Relaxed structures: Ta2V3Mo3

In Ta2V3Mo3, every Ta atom was replaced by Al, Ti or Nb. Each began in the structure of Ta2V3Mo3, and the atoms and the lattice relaxed within its symmetry.

Ta2V3Mo3 (Pmm2), relaxed in PBE (VASP):
{"group": "Pmm2", "cell": {"a": 3.143, "b": 4.503, "c": 8.782}, "sites": [["Mo", "1b", 0, 0.5, 0.2396], ["Mo", "1c", 0.5, 0, 0.2447], ["Mo", "1c", 0.5, 0, 0.7549], ["Ta", "1b", 0, 0.5, 0.7602], ["Ta", "1d", 0.5, 0.5, 0.4912], ["V", "1a", 0, 0, 0.0001], ["V", "1a", 0, 0, 0.4993], ["V", "1d", 0.5, 0.5, 0.01]]}
